Relaxed structures: ScTiIr

In ScTiIr, one Ti atom in 9 was replaced by Mn, Hf or W. All runs used one cell of 27 atoms, in which the atoms and the lattice relaxed.

ScTiIr (P31m), relaxed in HSE06:
{"group": "P31m", "cell": {"a": 6.53, "c": 4.399}, "sites": [["Ir", "1a", 0, 0, 0], ["Ir", "2b", "1/3", "2/3", 0.5003], ["Sc", "3c", 0, 0.423, 0.9999], ["Ti", "3c", 0, 0.7473, 0.5]]}

ScTiIr (P31m), relaxed in HSE12s:
{"group": "P31m", "cell": {"a": 6.522, "c": 4.401}, "sites": [["Ir", "1a", 0, 0, 0.0001], ["Ir", "2b", "1/3", "2/3", 0.4998], ["Sc", "3c", 0, 0.5773, 0.0001], ["Ti", "3c", 0, 0.2525, 0.5]]}

Mn substituting for Ti in ScTiIr (P31m), 1 in 9, spin-polarized, relaxed in r2SCAN:
27
Lattice="-3.2787 -5.6829 4.3384 6.5609 -0.002 4.3384 -3.2865 5.6924 4.3449" pbc="T T T"
Ti -0.815 -1.396 2.166
Ti 1.616 0.007 2.166
Mn -0.81 1.402 2.168
Sc -2.74 0.007 4.337
Sc 1.364 2.377 4.337
Sc -1.893 3.278 4.261
Sc -1.893 -3.296 4.36
Sc 1.388 -2.403 4.361
Ir 0.021 -0.037 4.42
Sc 3.801 -0.009 4.36
Ti 2.459 -4.259 6.523
Ir 0.004 -3.817 6.547
Ir 3.304 -1.912 6.547
Ir -3.264 -1.829 6.492
Ti -0.806 -1.43 6.532
Ti -4.9 0.041 6.492
Ti 1.642 -0.017 6.532
Ti -0.843 1.46 6.516
Ir 3.216 1.912 6.492
Ir -3.278 1.951 6.493
Ir -0.051 3.814 6.493
Ti 2.415 4.264 6.492
Sc 1.396 -2.418 8.74
Sc -2.792 0.015 8.667
Ir -0.007 0.012 8.679
Sc 1.383 2.426 8.667
Ir 0.028 -0.049 12.934

Mn substituting for Ti in ScTiIr (P31m), 1 in 9, spin-polarized, relaxed in PBEsol:
27
Lattice="-3.284 -5.618 4.3034 6.5073 0.035 4.3034 -3.2271 5.5895 4.3092" pbc="T T T"
Ti -0.835 -1.321 2.144
Ti 1.561 0.063 2.144
Mn -0.773 1.339 2.149
Sc -1.847 3.199 4.249
Sc -1.896 -3.241 4.308
Sc 1.352 -2.341 4.323
Sc -2.744 -0.003 4.314
Sc 3.755 0.022 4.308
Sc 1.375 2.375 4.314
Ir -0.005 0.009 4.388
Ti -4.849 -0.027 6.449
Ir -3.263 1.907 6.448
Ir -0.02 3.78 6.448
Ti 2.448 4.186 6.449
Ir -0.014 -3.751 6.476
Ir -3.263 -1.919 6.45
Ir 3.256 -1.863 6.476
Ti -0.824 -1.401 6.475
Ti 1.625 0.013 6.475
Ti -0.83 1.437 6.48
Ir 3.293 1.866 6.45
Sc -2.776 -0.005 8.602
Ir 0.002 -0.004 8.607
Sc 1.392 2.401 8.602
Sc 1.39 -2.408 8.651
Ti -0.799 1.383 10.753
Ir 0.013 -0.023 12.831

Mn substituting for Ti in ScTiIr (P31m), 1 in 9, spin-polarized, relaxed in HSE06 (doubtful):
27
Lattice="-3.2573 -5.6744 4.3519 6.5428 -0.0163 4.3519 -3.2944 5.7061 4.3654" pbc="T T T"
Ti -0.804 -1.413 2.173
Ti 1.625 -0.01 2.173
Mn -0.812 1.406 2.18
Sc -1.905 3.3 4.275
Sc -1.868 -3.303 4.37
Sc 1.392 -2.412 4.381
Sc -2.726 0.01 4.359
Sc 3.795 -0.034 4.37
Sc 1.355 2.366 4.359
Ir 0.027 -0.047 4.455
Ir -3.237 -1.773 6.505
Ti -4.891 0.073 6.511
Ti -0.851 1.474 6.536
Ir 3.154 1.917 6.505
Ir -3.275 1.972 6.509
Ir -0.07 3.822 6.509
Ti 2.382 4.272 6.511
Ti 2.457 -4.255 6.562
Ir 0.013 -3.819 6.584
Ir 3.301 -1.921 6.584
Ti -0.793 -1.43 6.556
Ti 1.635 -0.028 6.556
Sc -2.785 0.033 8.698
Ir -0.015 0.026 8.702
Sc 1.364 2.428 8.698
Sc 1.384 -2.397 8.773
Ir 0.037 -0.065 12.971

Mn substituting for Ti in ScTiIr (P31m), 1 in 9, spin-polarized, relaxed in HSE12s (doubtful):
27
Lattice="-3.2417 -5.6785 4.3545 6.5386 -0.0319 4.3545 -3.3022 5.7195 4.3624" pbc="T T T"
Ti -0.797 -1.428 2.178
Ti 1.635 -0.024 2.178
Mn -0.814 1.409 2.177
Sc -1.913 3.314 4.266
Sc -1.855 -3.312 4.375
Sc 1.401 -2.426 4.379
Sc -2.718 0.008 4.359
Sc 3.795 -0.049 4.375
Sc 1.352 2.358 4.359
Ir 0.036 -0.062 4.456
Ir -3.22 -1.738 6.506
Ti -0.847 1.466 6.524
Ir 3.115 1.92 6.506
Ir -3.265 1.982 6.499
Ir -0.084 3.819 6.499
Ti 2.463 -4.266 6.573
Ir 0.029 -3.831 6.596
Ir 3.303 -1.94 6.596
Ti -0.778 -1.438 6.557
Ti 1.634 -0.046 6.557
Sc -2.775 0.039 8.696
Ir -0.015 0.026 8.707
Sc 1.354 2.423 8.696
Sc 1.382 -2.395 8.786
Ti -0.881 -1.391 10.864
Ti 1.645 0.067 10.864
Ir 0.046 -0.08 12.969

Hf substituting for Ti in ScTiIr (P31m), 1 in 9, relaxed in r2SCAN:
27
Lattice="-3.2763 -5.7047 4.3863 6.5785 -0.015 4.3863 -3.3007 5.717 4.384" pbc="T T T"
Ti -0.819 -1.491 2.201
Ti 1.701 -0.036 2.201
Hf -0.819 1.419 2.192
Sc -1.865 -3.292 4.387
Sc 1.409 -2.441 4.39
Sc -2.788 -0.017 4.393
Ir 0.027 -0.048 4.403
Sc 3.784 -0.031 4.387
Sc 1.409 2.406 4.393
Sc -1.922 3.329 4.389
Ir -3.287 5.693 4.366
Ti 2.465 -4.27 6.602
Ir 0.008 -3.807 6.586
Ir 3.293 -1.911 6.586
Ir -3.277 -1.803 6.573
Ti -0.825 -1.447 6.579
Ti 1.665 -0.009 6.579
Ti -0.819 1.418 6.554
Ir -3.268 1.904 6.574
Ir 3.2 1.936 6.573
Ir -0.015 3.782 6.574
Sc 1.372 -2.377 8.765
Sc -2.779 0.009 8.765
Ir -0.004 0.007 8.765
Sc 1.382 2.411 8.765
Ti -0.855 -1.406 10.96
Ti 1.645 0.038 10.96

Hf substituting for Ti in ScTiIr (P31m), 1 in 9, relaxed in PBEsol:
27
Lattice="-3.2503 -5.668 4.3321 6.5338 -0.0192 4.3321 -3.2824 5.6852 4.3304" pbc="T T T"
Ti -0.803 -1.474 2.174
Ti 1.678 -0.042 2.174
Hf -0.812 1.407 2.165
Sc -1.848 -3.266 4.333
Sc 1.406 -2.434 4.337
Ir 0.03 -0.052 4.35
Sc -2.773 -0.012 4.337
Sc 3.752 -0.032 4.333
Sc 1.397 2.396 4.337
Sc -1.908 3.305 4.332
Ir -3.266 5.658 4.312
Ti 2.455 -4.252 6.523
Ir 0.009 -3.787 6.506
Ir 3.275 -1.901 6.506
Ir -3.254 -1.786 6.49
Ti -0.812 -1.431 6.5
Ti 1.645 -0.012 6.5
Ti -0.809 1.401 6.473
Ir -3.245 1.895 6.493
Ir 3.174 1.925 6.49
Ir -0.019 3.758 6.493
Sc 1.367 -2.368 8.658
Sc -2.767 0.013 8.658
Ir -0.005 0.009 8.657
Sc 1.372 2.403 8.658
Ti -0.845 -1.385 10.822
Ti 1.622 0.039 10.822

Hf substituting for Ti in ScTiIr (P31m), 1 in 9, relaxed in HSE06:
27
Lattice="-3.2846 -5.6839 4.4107 6.5647 0.0026 4.4107 -3.2785 5.6785 4.4083" pbc="T T T"
Ti -0.843 -1.5 2.214
Ti 1.72 -0.02 2.214
Hf -0.805 1.394 2.201
Sc -1.865 -3.276 4.412
Sc 1.394 -2.415 4.412
Ir 0.035 -0.061 4.432
Sc -2.788 -0.026 4.418
Sc 3.77 -0.022 4.412
Sc 1.417 2.401 4.418
Sc -1.914 3.314 4.417
Ir -3.256 5.64 4.385
Ti 2.458 -4.257 6.632
Ir 0.009 -3.776 6.623
Ir 3.266 -1.896 6.623
Ir -3.288 -1.793 6.611
Ti -0.847 -1.448 6.608
Ti 1.677 0.009 6.608
Ti -4.909 0.058 6.617
Ti -0.803 1.391 6.59
Ir -3.239 1.893 6.611
Ir 3.197 1.951 6.611
Ir -0.02 3.752 6.611
Ti 2.404 4.281 6.617
Sc 1.355 -2.347 8.81
Sc -2.78 0 8.813
Ir 0.003 -0.005 8.816
Sc 1.39 2.407 8.813

Hf substituting for Ti in ScTiIr (P31m), 1 in 9, relaxed in HSE12s:
27
Lattice="-3.2748 -5.6795 4.4105 6.556 -0.0036 4.4105 -3.2798 5.6807 4.4085" pbc="T T T"
Ti -0.833 -1.497 2.213
Ti 1.713 -0.027 2.213
Hf -0.809 1.4 2.202
Sc -1.861 -3.277 4.411
Sc 1.396 -2.418 4.411
Ir 0.032 -0.056 4.437
Sc -2.78 -0.025 4.419
Sc 3.769 -0.027 4.411
Sc 1.412 2.395 4.419
Sc -1.914 3.316 4.418
Ti 2.455 -4.252 6.638
Ir 0.009 -3.781 6.624
Ir 3.27 -1.898 6.624
Ir -3.275 -1.786 6.611
Ti -0.836 -1.446 6.61
Ti 1.67 0.001 6.61
Ti -4.908 0.059 6.615
Ti -0.806 1.397 6.587
Ir -3.24 1.895 6.61
Ir 3.184 1.943 6.611
Ir -0.021 3.754 6.61
Ti 2.403 4.28 6.615
Sc 1.356 -2.349 8.811
Sc -2.772 0.003 8.811
Ir 0 -0.001 8.815
Sc 1.384 2.402 8.811
Ir 0.02 -0.034 13.202

W substituting for Ti in ScTiIr (P31m), 1 in 9, relaxed in r2SCAN:
27
Lattice="-3.3469 -5.6622 4.3873 6.5771 0.0674 4.3873 -3.233 5.5997 4.3914" pbc="T T T"
Ti -0.864 -1.404 2.184
Ti 1.648 0.047 2.184
W -0.785 1.359 2.203
Sc -1.93 -3.258 4.381
Sc 1.346 -2.331 4.388
Sc -2.802 -0.021 4.405
Sc 3.786 0.042 4.381
Ir -0.031 0.055 4.43
Sc 1.419 2.416 4.405
Sc -1.865 3.231 4.405
Ir -0.021 -3.764 6.581
Ir -3.294 -1.945 6.585
Ir 3.27 -1.864 6.581
Ti -0.847 -1.419 6.58
Ti -4.907 -0.057 6.59
Ti 1.652 0.024 6.58
Ti -0.82 1.421 6.613
Ir -3.288 1.86 6.583
Ir 3.331 1.881 6.585
Ir 0.033 3.777 6.583
Ti 2.503 4.221 6.59
Ir 3.216 -5.57 8.736
Sc 1.382 -2.393 8.766
Sc -2.783 -0.021 8.772
Ir 0.011 -0.018 8.778
Sc 1.409 2.399 8.772
Ti -0.803 1.392 10.936

W substituting for Ti in ScTiIr (P31m), 1 in 9, relaxed in PBEsol:
27
Lattice="-3.3166 -5.6249 4.3425 6.5296 0.0598 4.3425 -3.2146 5.5679 4.3449" pbc="T T T"
Ti -0.848 -1.373 2.162
Ti 1.613 0.048 2.162
W -0.771 1.335 2.177
Sc -1.908 -3.234 4.333
Sc 1.341 -2.323 4.348
Sc 3.755 0.035 4.333
Sc -2.777 -0.021 4.363
Ir -0.027 0.047 4.409
Sc 1.406 2.395 4.363
Sc -1.852 3.209 4.352
Ir -0.021 -3.741 6.514
Ir -3.267 -1.928 6.516
Ir 3.25 -1.853 6.514
Ti -0.836 -1.406 6.521
Ti -4.877 -0.054 6.516
Ti 1.636 0.021 6.521
Ti -0.814 1.41 6.545
Ir -3.267 1.855 6.513
Ir 3.303 1.865 6.516
Ir 0.027 3.757 6.513
Ti 2.485 4.197 6.516
Sc 1.379 -2.389 8.677
Sc -2.77 -0.021 8.681
Ir 0.011 -0.019 8.684
Sc 1.403 2.389 8.681
Ti -0.795 1.377 10.825
Ir -0.015 0.026 12.968

W substituting for Ti in ScTiIr (P31m), 1 in 9, relaxed in HSE06:
27
Lattice="-3.3536 -5.6434 4.3997 6.5641 0.0827 4.3997 -3.2174 5.5727 4.41" pbc="T T T"
Ti -0.883 -1.419 2.182
Ti 1.671 0.055 2.182
W -0.778 1.347 2.222
Sc -1.932 -3.241 4.395
Sc 1.331 -2.306 4.396
Sc -2.81 -0.022 4.418
Ir -0.035 0.061 4.428
Sc 3.773 0.052 4.395
Sc 1.425 2.423 4.418
Sc -1.861 3.224 4.422
Ir -0.016 -3.743 6.603
Ir -3.302 -1.935 6.607
Ir 3.249 -1.858 6.603
Ti -0.862 -1.417 6.596
Ti -4.889 -0.052 6.618
Ti 1.658 0.038 6.596
Ti -0.812 1.406 6.633
Ir -3.269 1.855 6.609
Ir 3.326 1.892 6.607
Ir 0.028 3.758 6.609
Ti 2.489 4.208 6.618
Ir 3.2 -5.542 8.779
Sc 1.368 -2.369 8.8
Sc -2.78 -0.021 8.8
Ir 0.012 -0.021 8.813
Sc 1.408 2.398 8.8
Ti -0.796 1.378 10.969

W substituting for Ti in ScTiIr (P31m), 1 in 9, relaxed in HSE12s:
27
Lattice="-3.3425 -5.6358 4.4021 6.552 0.0768 4.4021 -3.2162 5.5706 4.412" pbc="T T T"
Ti -0.873 -1.415 2.184
Ti 1.662 0.049 2.184
W -0.779 1.349 2.223
Sc -1.927 -3.24 4.397
Sc 1.331 -2.306 4.398
Sc -2.801 -0.022 4.421
Sc 3.77 0.049 4.397
Ir -0.037 0.064 4.438
Sc 1.419 2.415 4.421
Sc -1.859 3.221 4.422
Ir -0.018 -3.742 6.606
Ir -3.291 -1.932 6.611
Ir 3.25 -1.856 6.606
Ti -0.855 -1.414 6.599
Ti -4.884 -0.051 6.622
Ti 1.652 0.033 6.599
Ti -0.813 1.409 6.636
Ir -3.267 1.854 6.612
Ir 3.319 1.884 6.611
Ir 0.027 3.756 6.612
Ti 2.486 4.204 6.622
Ir 3.196 -5.536 8.775
Sc 1.368 -2.37 8.805
Sc -2.771 -0.019 8.804
Ir 0.01 -0.016 8.816
Sc 1.402 2.39 8.804
Ti -0.8 1.386 10.978
